Relaxed structures: Ga2Al3N5

Shear strain was applied to Ga2Al3N5 between [11-20] and [1-100]. The strain is the decrease of the right angle between them, in hundredths of a radian. Indices refer to the conventional cell of the ordered crystal (R3m). On the cubic axes of the simpler crystal in which Al and Ga aren't told apart, [11-20] is of the type <110> and [1-100] is of the type <211>. Only the atoms relaxed in the strained cells.

Ga2Al3N5 (R3m), +1.5% shear strain between [11-20] and [1-100], relaxed in PBEsol (VASP):
10
Lattice="1.5852 2.7221 0 1.5445 -2.6986 0 -1.5581 0.8917 -12.7723" pbc="T T T"
Ga 1.567 0.915 -12.76
N 1.577 0.915 -10.805
Al 0.012 1.807 -10.2
N 0.017 1.807 -8.301
Al -0.004 0 -7.686
N 0.002 0 -5.799
Ga 1.565 0.915 -5.115
N 1.576 0.915 -3.159
Al 1.555 -0.892 -2.559
N 1.562 -0.892 -0.671

Ga2Al3N5 (R3m), +3% shear strain between [11-20] and [1-100], relaxed in PBEsol (VASP):
10
Lattice="1.6055 2.7338 0 1.5242 -2.6869 0 -1.5513 0.88 -12.7723" pbc="T T T"
Ga 1.569 0.927 -12.76
N 1.59 0.927 -10.805
Al 0.023 1.807 -10.2
N 0.034 1.807 -8.301
Al -0.008 0 -7.686
N 0.005 0 -5.799
Ga 1.566 0.927 -5.115
N 1.588 0.927 -3.159
Al 1.545 -0.88 -2.559
N 1.559 -0.88 -0.671

Ga2Al3N5 (R3m), +4.5% shear strain between [11-20] and [1-100], relaxed in PBEsol (VASP):
10
Lattice="1.6258 2.7456 0 1.5038 -2.6752 0 -1.5445 0.8682 -12.7723" pbc="T T T"
Ga 1.571 0.939 -12.76
N 1.602 0.938 -10.805
Al 0.035 1.807 -10.199
N 0.05 1.807 -8.301
Al -0.013 0.001 -7.686
N 0.008 0 -5.799
Ga 1.567 0.939 -5.115
N 1.599 0.938 -3.159
Al 1.535 -0.868 -2.559
N 1.556 -0.869 -0.671
